Trigonal ZnCdTi3O8 from first principles

ZnCdTi3O8 was modelled from Zn2Ti3O8 (R-3m) by replacing 50% of the Zn by Cd in an ordered pattern.

Method
r2SCAN: meta-GGA DFT (VASP), gave the structure
HSE06: hybrid DFT (VASP), at the r2SCAN geometry
PBEsol: plane-wave DFT (VASP), relaxed for itself

Computing times, on virtual CPUs of a shared server
Method | k-points | One run
r2SCAN (VASP) | 6×6×6 | not given
r2SCAN (GPAW) | 6×6×6 | 7.8 min on 8 CPUs
PBEsol (VASP) | 6×6×6 | not given
TPSS (Quantum ESPRESSO) | 6×6×6 | not given
HSE06 (VASP) | 3×3×3 | not given
One run is the wall time to compute the 13-atom cell from scratch, at fixed geometry with those k-points, plus any analysis of its bands, orbitals and charges, which differs between methods.

The HSE06 k-mesh misses a band edge, which was reached by a step of 0.09 eV along the r2SCAN bands.

Structure
data_ZnCdTi3O8
_symmetry_space_group_name_H-M 'R3m'
_symmetry_Int_Tables_number 160
_cell_length_a 6.036
_cell_length_b 6.036
_cell_length_c 14.888
_cell_angle_alpha 90
_cell_angle_beta 90
_cell_angle_gamma 120
loop_
_atom_site_label
_atom_site_fract_x
_atom_site_fract_y
_atom_site_fract_z
O1 0.5091 0.0182 0.2336
O2 0 0 0.7583
O3 0 0 0.2379
O4 0.1462 0.2924 0.1018
Ti1 0.333 0.1665 0.1671
Cd1 0 0 0.3808
Zn1 0 0 0.6154

Properties
Property | Method and value
Band gap (eV) | r2SCAN gives 2.44, HSE06 gives 3.56, PBEsol gives 1.94
Formation energy (eV/atom) | r2SCAN gives −2.684, PBEsol gives −2.489
Volume per atom (Å³) | r2SCAN gives 12.04, PBEsol gives 11.90
Harmonic-mean electron mass (m_e) | r2SCAN gives 0.752, PBEsol gives 0.633
Harmonic-mean hole mass (m_e) | r2SCAN gives 1.99, PBEsol gives 1.93

In r2SCAN the gap is indirect; the valence edge is mainly O p; the conduction edge is mainly Ti d.

Stability
At 0 K, the machine-learned potential MACE-MPA-0 finds it unstable, with imaginary vibration at the zone centre (down to 112i cm⁻¹). Its r2SCAN energy of mixing from Zn2Ti3O8 and Cd2Ti3O8 in the R-3m structure is +18 meV/atom.